Relaxed structures: Sc4Rh2CoZn

In Sc4Rh2CoZn, one Sc atom in 16 (next to 1 Co, 4 Rh, 6 Sc and 3 Zn) was replaced by Ti or La. All runs used one cell of 32 atoms, in which the atoms and the lattice relaxed.

Sc4Rh2CoZn (R-3m), relaxed in r2SCAN+SOC:
{"group": "R-3m", "cell": {"a": 4.537, "c": 22.361}, "sites": [["Co", "3a", 0, 0, 0], ["Rh", "6c", 0, 0, 0.25], ["Sc", "6c", 0, 0, 0.1205], ["Sc", "6c", 0, 0, 0.3718], ["Zn", "3b", 0, 0, 0.5]]}

Sc4Rh2CoZn (R-3m), relaxed in HISS:
{"group": "R-3m", "cell": {"a": 4.522, "c": 22.409}, "sites": [["Co", "3a", 0, 0, 0], ["Rh", "6c", 0, 0, 0.2508], ["Sc", "6c", 0, 0, 0.1204], ["Sc", "6c", 0, 0, 0.372], ["Zn", "3b", 0, 0, 0.5]]}

Ti substituting for Sc (next to 1 Co, 4 Rh, 6 Sc and 3 Zn) in Sc4Rh2CoZn (R-3m), 1 in 16, relaxed in r2SCAN:
{"group": "R3m", "cell": {"a": 9.052, "c": 22.295}, "sites": [["Co", "3a", 0, 0, 0.0048], ["Co", "9b", 0.0026, 0.5013, 0.0005], ["Rh", "3a", 0, 0, 0.2472], ["Rh", "3a", 0, 0, 0.7499], ["Rh", "9b", 0.0001, 0.5, 0.2501], ["Rh", "9b", 0.0115, 0.5057, 0.7512], ["Sc", "3a", 0, 0, 0.3716], ["Sc", "3a", 0, 0, 0.6283], ["Sc", "3a", 0, 0, 0.8782], ["Sc", "9b", 0, 0.5, 0.8794], ["Sc", "9b", 0.0001, 0.5, 0.1208], ["Sc", "9b", 0.0004, 0.5002, 0.6281], ["Sc", "9b", 0.0005, 0.5003, 0.3718], ["Ti", "3a", 0, 0, 0.1182], ["Zn", "3a", 0, 0, 0.5002], ["Zn", "9b", 0.1715, 0.343, 0.832]]}

Ti substituting for Sc (next to 1 Co, 4 Rh, 6 Sc and 3 Zn) in Sc4Rh2CoZn (R-3m), 1 in 16, relaxed in PBEsol:
{"group": "R3m", "cell": {"a": 8.987, "c": 22.097}, "sites": [["Co", "3a", 0, 0, 0.9949], ["Co", "9b", 0.1681, 0.3363, 0.3328], ["Rh", "3a", 0, 0, 0.2498], ["Rh", "3a", 0, 0, 0.7531], ["Rh", "9b", 0.0001, 0.5001, 0.7502], ["Rh", "9b", 0.1723, 0.3446, 0.5819], ["Sc", "3a", 0, 0, 0.1217], ["Sc", "3a", 0, 0, 0.3716], ["Sc", "3a", 0, 0, 0.6286], ["Sc", "9b", 0.0001, 0.5, 0.1205], ["Sc", "9b", 0.1667, 0.3335, 0.2127], ["Sc", "9b", 0.1668, 0.3335, 0.7051], ["Sc", "9b", 0.167, 0.3339, 0.9617], ["Ti", "3a", 0, 0, 0.8819], ["Zn", "3a", 0, 0, 0.4999], ["Zn", "9b", 0.0095, 0.5047, 0.5013]]}

Ti substituting for Sc (next to 1 Co, 4 Rh, 6 Sc and 3 Zn) in Sc4Rh2CoZn (R-3m), 1 in 16, relaxed in r2SCAN+SOC:
{"group": "R3m", "cell": {"a": 9.052, "c": 22.294}, "sites": [["Co", "3a", 0, 0, 0.0048], ["Co", "9b", 0.0026, 0.5013, 0.0005], ["Rh", "3a", 0, 0, 0.2472], ["Rh", "3a", 0, 0, 0.7499], ["Rh", "9b", 0.0001, 0.5, 0.25], ["Rh", "9b", 0.0114, 0.5057, 0.7513], ["Sc", "3a", 0, 0, 0.3716], ["Sc", "3a", 0, 0, 0.6282], ["Sc", "3a", 0, 0, 0.8781], ["Sc", "9b", 0, 0.5, 0.8794], ["Sc", "9b", 0.0001, 0.5, 0.1208], ["Sc", "9b", 0.0004, 0.5002, 0.6281], ["Sc", "9b", 0.0005, 0.5003, 0.3718], ["Ti", "3a", 0, 0, 0.1182], ["Zn", "3a", 0, 0, 0.5002], ["Zn", "9b", 0.1715, 0.343, 0.8321]]}

Ti substituting for Sc (next to 1 Co, 4 Rh, 6 Sc and 3 Zn) in Sc4Rh2CoZn (R-3m), 1 in 16, relaxed in HSE06:
{"group": "R3m", "cell": {"a": 9.041, "c": 22.373}, "sites": [["Co", "3a", 0, 0, 0.996], ["Co", "9b", 0.1678, 0.3356, 0.3329], ["Rh", "3a", 0, 0, 0.2507], ["Rh", "3a", 0, 0, 0.7519], ["Rh", "9b", 0.1668, 0.3336, 0.0826], ["Rh", "9b", 0.1726, 0.3451, 0.5827], ["Sc", "3a", 0, 0, 0.1216], ["Sc", "3a", 0, 0, 0.3718], ["Sc", "3a", 0, 0, 0.6282], ["Sc", "9b", 0.1667, 0.3334, 0.2126], ["Sc", "9b", 0.1667, 0.3335, 0.4537], ["Sc", "9b", 0.1669, 0.3338, 0.9614], ["Sc", "9b", 0.167, 0.334, 0.7054], ["Ti", "3a", 0, 0, 0.8823], ["Zn", "3a", 0, 0, 0.4993], ["Zn", "9b", 0.0099, 0.505, 0.5014]]}

Ti substituting for Sc (next to 1 Co, 4 Rh, 6 Sc and 3 Zn) in Sc4Rh2CoZn (R-3m), 1 in 16, relaxed in HISS:
{"group": "R3m", "cell": {"a": 9.021, "c": 22.32}, "sites": [["Co", "3a", 0, 0, 0.0035], ["Co", "9b", 0.0021, 0.501, 0.0004], ["Rh", "3a", 0, 0, 0.2482], ["Rh", "3a", 0, 0, 0.7491], ["Rh", "9b", 0.0006, 0.5003, 0.2509], ["Rh", "9b", 0.0116, 0.5058, 0.7505], ["Sc", "3a", 0, 0, 0.3721], ["Sc", "3a", 0, 0, 0.6281], ["Sc", "3a", 0, 0, 0.8783], ["Sc", "9b", 0.0002, 0.5001, 0.1209], ["Sc", "9b", 0.0002, 0.5001, 0.8793], ["Sc", "9b", 0.0002, 0.5001, 0.3721], ["Sc", "9b", 0.0007, 0.5003, 0.6278], ["Ti", "3a", 0, 0, 0.1184], ["Zn", "3a", 0, 0, 0.5009], ["Zn", "9b", 0.1715, 0.343, 0.8319]]}

La substituting for Sc (next to 1 Co, 4 Rh, 6 Sc and 3 Zn) in Sc4Rh2CoZn (R-3m), 1 in 16, relaxed in r2SCAN:
{"group": "R3m", "cell": {"a": 9.163, "c": 22.507}, "sites": [["Co", "3a", 0, 0, 0.0024], ["Co", "9b", 0.0032, 0.5016, 0.0007], ["La", "3a", 0, 0, 0.8822], ["Rh", "3a", 0, 0, 0.2492], ["Rh", "3a", 0, 0, 0.748], ["Rh", "9b", 0.0135, 0.5068, 0.2523], ["Rh", "9b", 0.167, 0.334, 0.0829], ["Sc", "3a", 0, 0, 0.1158], ["Sc", "3a", 0, 0, 0.3733], ["Sc", "3a", 0, 0, 0.6284], ["Sc", "9b", 0.0004, 0.5002, 0.8793], ["Sc", "9b", 0.002, 0.501, 0.3716], ["Sc", "9b", 0.0021, 0.5011, 0.1196], ["Sc", "9b", 0.1716, 0.3432, 0.9628], ["Zn", "3a", 0, 0, 0.5013], ["Zn", "9b", 0.1767, 0.3535, 0.8305]]}

La substituting for Sc (next to 1 Co, 4 Rh, 6 Sc and 3 Zn) in Sc4Rh2CoZn (R-3m), 1 in 16, relaxed in PBEsol:
{"group": "R3m", "cell": {"a": 9.094, "c": 22.284}, "sites": [["Co", "3a", 0, 0, 0.0019], ["Co", "9b", 0.0035, 0.5018, 0.0007], ["La", "3a", 0, 0, 0.8824], ["Rh", "3a", 0, 0, 0.2489], ["Rh", "3a", 0, 0, 0.7487], ["Rh", "9b", 0.0135, 0.5067, 0.2519], ["Rh", "9b", 0.1671, 0.3341, 0.0831], ["Sc", "3a", 0, 0, 0.1159], ["Sc", "3a", 0, 0, 0.3732], ["Sc", "3a", 0, 0, 0.6287], ["Sc", "9b", 0.0005, 0.5003, 0.8794], ["Sc", "9b", 0.0018, 0.5009, 0.3714], ["Sc", "9b", 0.0018, 0.5009, 0.1196], ["Sc", "9b", 0.1715, 0.343, 0.9628], ["Zn", "3a", 0, 0, 0.5015], ["Zn", "9b", 0.1763, 0.3526, 0.8306]]}

La substituting for Sc (next to 1 Co, 4 Rh, 6 Sc and 3 Zn) in Sc4Rh2CoZn (R-3m), 1 in 16, relaxed in r2SCAN+SOC:
{"group": "R3m", "cell": {"a": 9.162, "c": 22.51}, "sites": [["Co", "3a", 0, 0, 0.9975], ["Co", "9b", 0.1682, 0.3365, 0.3327], ["La", "3a", 0, 0, 0.1179], ["Rh", "3a", 0, 0, 0.252], ["Rh", "3a", 0, 0, 0.7508], ["Rh", "9b", 0.0007, 0.5004, 0.2504], ["Rh", "9b", 0.1734, 0.3467, 0.081], ["Sc", "3a", 0, 0, 0.3716], ["Sc", "3a", 0, 0, 0.6267], ["Sc", "3a", 0, 0, 0.8842], ["Sc", "9b", 0.0098, 0.5049, 0.3705], ["Sc", "9b", 0.1668, 0.3337, 0.454], ["Sc", "9b", 0.1676, 0.3353, 0.9617], ["Sc", "9b", 0.1677, 0.3354, 0.2137], ["Zn", "3a", 0, 0, 0.4987], ["Zn", "9b", 0.0202, 0.5101, 0.5028]]}

La substituting for Sc (next to 1 Co, 4 Rh, 6 Sc and 3 Zn) in Sc4Rh2CoZn (R-3m), 1 in 16, relaxed in HSE06:
{"group": "R3m", "cell": {"a": 9.15, "c": 22.618}, "sites": [["Co", "3a", 0, 0, 0.0029], ["Co", "9b", 0.0024, 0.5012, 0.0006], ["La", "3a", 0, 0, 0.8816], ["Rh", "3a", 0, 0, 0.2503], ["Rh", "3a", 0, 0, 0.7475], ["Rh", "9b", 0.0124, 0.5062, 0.2531], ["Rh", "9b", 0.1669, 0.3338, 0.0821], ["Sc", "3a", 0, 0, 0.1156], ["Sc", "3a", 0, 0, 0.3732], ["Sc", "3a", 0, 0, 0.6284], ["Sc", "9b", 0.0005, 0.5003, 0.8798], ["Sc", "9b", 0.0018, 0.5009, 0.3718], ["Sc", "9b", 0.0025, 0.5013, 0.1191], ["Sc", "9b", 0.1713, 0.3426, 0.9627], ["Zn", "3a", 0, 0, 0.5013], ["Zn", "9b", 0.1767, 0.3533, 0.8306]]}

La substituting for Sc (next to 1 Co, 4 Rh, 6 Sc and 3 Zn) in Sc4Rh2CoZn (R-3m), 1 in 16, relaxed in HISS:
{"group": "R3m", "cell": {"a": 9.133, "c": 22.577}, "sites": [["Co", "3a", 0, 0, 0.0033], ["Co", "9b", 0.0022, 0.5011, 0.0005], ["La", "3a", 0, 0, 0.8813], ["Rh", "3a", 0, 0, 0.2504], ["Rh", "3a", 0, 0, 0.7472], ["Rh", "9b", 0.0122, 0.5061, 0.2533], ["Rh", "9b", 0.1668, 0.3336, 0.082], ["Sc", "3a", 0, 0, 0.116], ["Sc", "3a", 0, 0, 0.3732], ["Sc", "3a", 0, 0, 0.6283], ["Sc", "9b", 0.0005, 0.5003, 0.8795], ["Sc", "9b", 0.0018, 0.5009, 0.372], ["Sc", "9b", 0.0027, 0.5014, 0.1193], ["Sc", "9b", 0.1712, 0.3424, 0.9625], ["Zn", "3a", 0, 0, 0.5012], ["Zn", "9b", 0.177, 0.354, 0.8305]]}
